Relaxed structures: Zr2TiPtSi4

One point defect at a time was put into Zr2TiPtSi4: Zr-on-Ti antisite; Zr vacancy (15-fold site); Pt vacancy. The perfect cell has 32 atoms. Its lattice was held, and the atoms relaxed.

Zr2TiPtSi4 (Pm), relaxed in r2SCAN (VASP):
{"group": "Pm", "cell": {"a": 5.246, "b": 3.807, "c": 6.498, "beta": 96.39}, "sites": [["Pt", "1b", 0.0626, 0.5, 0.876], ["Si", "1a", 0.1787, 0, 0.5752], ["Si", "1a", 0.3379, 0, 0.9892], ["Si", "1b", 0.6069, 0.5, 0.9251], ["Si", "1b", 0.8911, 0.5, 0.4787], ["Ti", "1a", 0.6757, 0, 0.6746], ["Zr", "1a", 0.8607, 0, 0.1772], ["Zr", "1b", 0.3863, 0.5, 0.304]]}

A neutral Zr-on-Ti antisite in Zr2TiPtSi4 (Pm), 32-atom cell, relaxed in r2SCAN (VASP):
32
Lattice="-4.8673 0 6.202 5.6094 0 6.7731 -5.2383 7.6141 -0.2855" pbc="T T T"
Ti -1.578 0 2.027
Ti -1.571 3.828 2.015
Si -4.133 3.821 2.516
Si 1.015 0 2.836
Si -5.637 5.692 3.075
Si -0.398 1.922 3.36
Zr -2.958 1.928 4.329
Zr -2.955 5.716 4.35
Zr 2.283 1.898 4.635
Zr -5.657 3.789 5.021
Zr -0.433 0 5.281
Zr -0.419 3.825 5.306
Si -3.099 0 6.304
Si -3.094 3.82 6.357
Si -6.919 5.678 6.514
Si 2.144 3.794 6.643
Si 2.124 0 6.69
Si -1.681 1.937 6.8
Si -1.653 5.713 6.88
Pt -4.508 5.688 6.982
Pt -4.47 1.896 7.05
Si 3.585 1.902 7.166
Pt 0.731 1.926 7.268
Pt 0.769 5.718 7.336
Zr -1.219 0 8.515
Ti -1.2 3.786 8.502
Si -3.762 3.793 9.004
Si 1.503 0 9.344
Si -5.197 5.685 9.579
Si 0.041 1.929 9.865
Zr -2.587 5.687 10.817
Zr -0.057 0 11.809

A neutral Zr-on-Ti antisite in Zr2TiPtSi4 (Pm), 32-atom cell, relaxed in PBEsol (VASP):
32
Lattice="-4.8187 0 6.0867 5.6286 0 6.7062 -5.2236 7.611 -0.3098" pbc="T T T"
Ti -1.538 0 1.997
Ti -1.534 3.826 1.987
Si -4.077 3.821 2.451
Si 1.056 0 2.785
Si -5.592 5.69 3.007
Si -0.369 1.921 3.317
Zr -2.93 1.923 4.237
Zr -2.93 5.711 4.255
Zr 2.294 1.9 4.565
Zr -5.618 3.791 4.928
Zr -0.407 0 5.214
Zr -0.395 3.82 5.238
Si -3.068 0 6.197
Si -3.065 3.814 6.225
Si -6.879 5.675 6.4
Si 2.159 3.797 6.534
Si 2.141 0 6.577
Si -1.655 1.936 6.71
Si -1.64 5.708 6.787
Pt -4.438 1.9 6.916
Pt -4.458 5.687 6.87
Si 3.584 1.903 7.097
Pt 0.766 1.924 7.18
Pt 0.785 5.711 7.226
Zr -1.145 0 8.395
Ti -1.129 3.785 8.383
Si -3.672 3.79 8.848
Si 1.576 0 9.209
Si -5.125 5.681 9.422
Si 0.099 1.93 9.732
Zr -2.525 5.688 10.634
Zr 0.003 0 11.649

A neutral Zr vacancy (15-fold site) in Zr2TiPtSi4 (Pm), 32-atom cell, relaxed in r2SCAN (VASP):
31
Lattice="-4.8673 0 6.202 5.6094 0 6.7731 -5.2383 7.6141 -0.2855" pbc="T T T"
Ti -1.627 3.751 2
Si -4.22 3.764 2.49
Si 1.005 0 2.827
Si -5.677 5.704 3.09
Si -0.438 1.91 3.375
Zr -2.971 1.934 4.314
Zr -2.992 5.729 4.312
Zr 2.247 1.885 4.597
Zr -5.656 3.847 5.017
Zr -0.42 0 5.307
Zr -0.418 3.767 5.303
Si -3.15 0 6.26
Si -3.041 3.881 6.357
Si 2.198 3.733 6.642
Si -6.928 5.711 6.581
Si 2.221 0 6.7
Si -1.437 5.828 6.684
Si -1.689 1.903 6.867
Si 3.801 1.786 6.969
Pt -4.524 5.704 7.066
Pt -4.356 1.92 7.163
Pt 0.714 1.91 7.351
Pt 0.883 5.694 7.449
Ti -1.26 0 8.516
Ti -1.256 3.863 8.487
Ti 4.003 0 8.798
Si -3.849 3.851 8.978
Si 1.417 0 9.245
Si -5.267 5.784 9.661
Si -0.029 1.83 9.946
Zr -2.6 5.681 10.801

A neutral Zr vacancy (15-fold site) in Zr2TiPtSi4 (Pm), 32-atom cell, relaxed in PBEsol (VASP):
31
Lattice="-4.8187 0 6.0867 5.6286 0 6.7062 -5.2236 7.611 -0.3098" pbc="T T T"
Ti -1.592 3.745 1.971
Si -4.175 3.76 2.425
Si 1.049 0 2.765
Si -5.636 5.713 3.013
Si -0.413 1.898 3.323
Zr -2.941 1.934 4.231
Zr -2.977 5.721 4.208
Zr 2.246 1.89 4.518
Zr -5.609 3.867 4.931
Zr -0.399 0 5.249
Zr -0.386 3.744 5.241
Si -3.124 0 6.155
Si -2.997 3.877 6.235
Si 2.227 3.734 6.544
Si -6.884 5.713 6.485
Si -1.411 5.837 6.543
Si 2.229 0 6.583
Si -1.661 1.898 6.794
Si 3.812 1.774 6.853
Pt -4.338 1.929 7.003
Pt -4.463 5.701 6.958
Pt 0.761 1.91 7.268
Pt 0.886 5.682 7.312
Ti -1.171 0 8.413
Ti -1.187 3.866 8.368
Ti 4.05 0 8.685
Si -3.77 3.851 8.821
Si 1.484 0 9.145
Si -5.198 5.782 9.535
Si 0.025 1.829 9.845
Zr -2.536 5.677 10.627

A neutral Pt vacancy in Zr2TiPtSi4 (Pm), 32-atom cell, relaxed in r2SCAN (VASP):
31
Lattice="-4.8673 0 6.202 5.6094 0 6.7731 -5.2383 7.6141 -0.2855" pbc="T T T"
Ti -1.562 0.03 1.973
Ti -1.562 3.777 1.973
Si -4.194 3.769 2.445
Si -4.187 7.613 2.583
Si -5.675 5.712 3.046
Si -0.433 1.904 3.337
Zr -3.028 5.676 4.299
Zr -3.059 1.904 4.406
Zr 2.177 1.904 4.591
Zr -5.738 3.816 4.965
Zr -0.489 0.009 5.324
Zr -0.489 3.798 5.324
Si -3.216 0.057 6.456
Si -3.216 3.75 6.456
Si 2.164 0.06 6.623
Si 2.164 3.747 6.623
Si -6.985 5.705 6.555
Si -5.17 1.904 6.73
Si -1.747 5.716 6.84
Si -1.668 1.904 6.873
Pt -4.53 5.749 6.993
Pt 0.708 5.672 7.278
Pt 0.798 1.904 7.442
Ti -6.555 7.608 8.202
Ti -1.316 3.813 8.488
Si -3.816 3.808 9.071
Si 1.416 0.038 9.218
Si -5.304 5.709 9.534
Si -0.136 1.904 9.842
Zr -2.657 5.745 10.786
Zr -5.367 7.605 11.453

A neutral Pt vacancy in Zr2TiPtSi4 (Pm), 32-atom cell, relaxed in PBEsol (VASP):
31
Lattice="-4.8187 0 6.0867 5.6286 0 6.7062 -5.2236 7.611 -0.3098" pbc="T T T"
Ti -1.542 0.031 1.947
Ti -1.542 3.775 1.947
Si -4.147 3.768 2.388
Si 1.082 -0.001 2.823
Si -5.645 5.71 2.973
Si -0.413 1.903 3.293
Zr -3.002 5.676 4.212
Zr -3.032 1.903 4.316
Zr 2.192 1.903 4.52
Zr -5.694 3.821 4.871
Zr -0.457 0.003 5.249
Zr -0.457 3.803 5.249
Si -3.179 0.057 6.329
Si -3.179 3.748 6.329
Si -6.947 5.702 6.439
Si 2.192 0.073 6.528
Si 2.192 3.733 6.528
Si -5.114 1.903 6.622
Si -1.723 5.715 6.748
Si -1.639 1.903 6.766
Pt -4.486 5.746 6.873
Pt 0.738 5.67 7.183
Pt 0.809 1.903 7.322
Ti -1.247 0 8.364
Ti -1.247 3.806 8.364
Si -3.736 3.806 8.909
Si 1.482 0.038 9.095
Si -5.24 5.706 9.369
Si -0.078 1.903 9.714
Zr -2.597 5.74 10.608
Zr -5.289 7.596 11.267
